Relaxed structures: WMo3Se4Te4

Biaxial strain was applied to WMo3Se4Te4 in the (010) plane. Positive strain is tensile. Indices refer to the conventional cell of the ordered crystal (Imm2). The atoms and the rest of the lattice relaxed, so that the only stress is the imposed one.

WMo3Se4Te4 (Imm2), +0.75% biaxial strain in the (010) plane, relaxed in rVV10:
{"group": "Imm2", "cell": {"a": 3.5, "b": 27.555, "c": 6.044}, "sites": [["Mo", "2b", 0, 0.5, 0.6384], ["Mo", "4d", 0, 0.2497, 0.3527], ["Se", "4d", 0, 0.3086, 0.6844], ["Se", "4d", 0, 0.4396, 0.3128], ["Te", "4d", 0, 0.0669, 0.3144], ["Te", "4d", 0, 0.1815, 0.688], ["W", "2a", 0, 0, 0.6569]]}

WMo3Se4Te4 (Imm2), +1.5% biaxial strain in the (010) plane, relaxed in rVV10:
{"group": "Imm2", "cell": {"a": 3.526, "b": 27.44, "c": 6.089}, "sites": [["Mo", "2b", 0, 0.5, 0.3621], ["Mo", "4d", 0, 0.2497, 0.6475], ["Se", "4d", 0, 0.3085, 0.3158], ["Se", "4d", 0, 0.4396, 0.6872], ["Te", "4d", 0, 0.0668, 0.6853], ["Te", "4d", 0, 0.1815, 0.312], ["W", "2a", 0, 0, 0.3423]]}

WMo3Se4Te4 (Imm2), +2.25% biaxial strain in the (010) plane, relaxed in rVV10:
{"group": "Imm2", "cell": {"a": 3.552, "b": 27.329, "c": 6.134}, "sites": [["Mo", "2b", 0, 0.5, 0.6373], ["Mo", "4d", 0, 0.2497, 0.3525], ["Se", "4d", 0, 0.3084, 0.6842], ["Se", "4d", 0, 0.4396, 0.3126], ["Te", "4d", 0, 0.0666, 0.3148], ["Te", "4d", 0, 0.1816, 0.6881], ["W", "2a", 0, 0, 0.6583]]}

WMo3Se4Te4 (Imm2), +2.25% biaxial strain in the (010) plane, other dimensions held, relaxed in rVV10:
{"group": "Imm2", "cell": {"a": 3.552, "b": 27.671, "c": 6.134}, "sites": [["Mo", "2b", 0, 0.5, 0.6374], ["Mo", "4d", 0, 0.2497, 0.3524], ["Se", "4d", 0, 0.3078, 0.6841], ["Se", "4d", 0, 0.4403, 0.3127], ["Te", "4d", 0, 0.0659, 0.3151], ["Te", "4d", 0, 0.1823, 0.6876], ["W", "2a", 0, 0, 0.6586]]}
